Relaxed structures: Nb2Mn

In Nb2Mn, every Nb atom was replaced by V, Zr, Mo or Au. Each began in the structure of Nb2Mn, and the atoms and the lattice relaxed within its symmetry.

Nb2Mn (I4/mmm), relaxed in LDA (our DFT code):
{"group": "I4/mmm", "cell": {"a": 3.066, "c": 9.474}, "sites": [["Mn", "2a", 0, 0, 0], ["Nb", "4e", 0, 0, 0.3436]]}

Nb2Mn (I4/mmm), relaxed in OFR2 (VASP):
{"group": "I4/mmm", "cell": {"a": 3.093, "c": 9.603}, "sites": [["Mn", "2a", 0, 0, 0], ["Nb", "4e", 0, 0, 0.344]]}

V2Mn (I4/mmm), relaxed in PBEsol (Quantum ESPRESSO):
{"group": "I4/mmm", "cell": {"a": 2.858, "c": 8.72}, "sites": [["Mn", "2a", 0, 0, 0], ["V", "4e", 0, 0, 0.3388]]}

V2Mn (I4/mmm), relaxed in LDA (our DFT code):
{"group": "I4/mmm", "cell": {"a": 2.833, "c": 8.629}, "sites": [["Mn", "2a", 0, 0, 0], ["V", "4e", 0, 0, 0.3385]]}

V2Mn (I4/mmm), relaxed in OFR2 (VASP):
{"group": "I4/mmm", "cell": {"a": 2.865, "c": 8.774}, "sites": [["Mn", "2a", 0, 0, 0], ["V", "4e", 0, 0, 0.3395]]}

Zr2Mn (I4/mmm), relaxed in PBEsol (Quantum ESPRESSO):
{"group": "I4/mmm", "cell": {"a": 3.173, "c": 10.474}, "sites": [["Mn", "2a", 0, 0, 0], ["Zr", "4e", 0, 0, 0.3541]]}

Zr2Mn (I4/mmm), relaxed in LDA (our DFT code):
{"group": "I4/mmm", "cell": {"a": 3.141, "c": 10.371}, "sites": [["Mn", "2a", 0, 0, 0], ["Zr", "4e", 0, 0, 0.3537]]}

Zr2Mn (I4/mmm), relaxed in OFR2 (VASP):
{"group": "I4/mmm", "cell": {"a": 3.196, "c": 10.554}, "sites": [["Mn", "2a", 0, 0, 0], ["Zr", "4e", 0, 0, 0.3548]]}

Mo2Mn (I4/mmm), spin-polarized, not the ground state, relaxed in r2SCAN (our DFT code):
{"group": "I4/mmm", "cell": {"a": 3.129, "c": 9.135}, "sites": [["Mn", "2a", 0, 0, 0], ["Mo", "4e", 0, 0, 0.3307]]}

Mo2Mn (I4/mmm), spin-polarized, not the ground state, relaxed in PBEsol (Quantum ESPRESSO):
{"group": "I4/mmm", "cell": {"a": 3.046, "c": 8.958}, "sites": [["Mn", "2a", 0, 0, 0], ["Mo", "4e", 0, 0, 0.337]]}

Mo2Mn (I4/mmm), spin-polarized, not the ground state, relaxed in LDA (our DFT code):
{"group": "I4/mmm", "cell": {"a": 3.018, "c": 8.903}, "sites": [["Mn", "2a", 0, 0, 0], ["Mo", "4e", 0, 0, 0.3376]]}

Mo2Mn (I4/mmm), spin-polarized, not the ground state, relaxed in OFR2 (VASP):
{"group": "I4/mmm", "cell": {"a": 3.078, "c": 8.969}, "sites": [["Mn", "2a", 0, 0, 0], ["Mo", "4e", 0, 0, 0.336]]}

Au2Mn (I4/mmm), spin-polarized, relaxed in r2SCAN (our DFT code):
{"group": "I4/mmm", "cell": {"a": 3.383, "c": 8.772}, "sites": [["Au", "4e", 0, 0, 0.3398], ["Mn", "2a", 0, 0, 0]]}

Au2Mn (I4/mmm), spin-polarized, relaxed in LDA (our DFT code):
{"group": "I4/mmm", "cell": {"a": 3.309, "c": 8.476}, "sites": [["Au", "4e", 0, 0, 0.3388], ["Mn", "2a", 0, 0, 0]]}

Au2Mn (I4/mmm), spin-polarized, relaxed in OFR2 (VASP):
{"group": "I4/mmm", "cell": {"a": 3.352, "c": 8.641}, "sites": [["Au", "4e", 0, 0, 0.3393], ["Mn", "2a", 0, 0, 0]]}

Mo2Mn (I4/mmm), held on the lattice of Nb2Mn, spin-polarized, relaxed in r2SCAN (our DFT code):
{"group": "I4/mmm", "cell": {"a": 3.108, "c": 9.676}, "sites": [["Mn", "2a", 0, 0, 0], ["Mo", "4e", 0, 0, 0.3262]]}

Mo2Mn (I4/mmm), held on the lattice of Nb2Mn, spin-polarized, relaxed in PBEsol (Quantum ESPRESSO):
{"group": "I4/mmm", "cell": {"a": 3.086, "c": 9.544}, "sites": [["Mn", "2a", 0, 0, 0], ["Mo", "4e", 0, 0, 0.3354]]}

Mo2Mn (I4/mmm), held on the lattice of Nb2Mn, spin-polarized, relaxed in LDA (our DFT code):
{"group": "I4/mmm", "cell": {"a": 3.066, "c": 9.474}, "sites": [["Mn", "2a", 0, 0, 0], ["Mo", "4e", 0, 0, 0.3375]]}

Mo2Mn (I4/mmm), held on the lattice of Nb2Mn, spin-polarized, relaxed in OFR2 (VASP):
{"group": "I4/mmm", "cell": {"a": 3.093, "c": 9.603}, "sites": [["Mn", "2a", 0, 0, 0], ["Mo", "4e", 0, 0, 0.333]]}
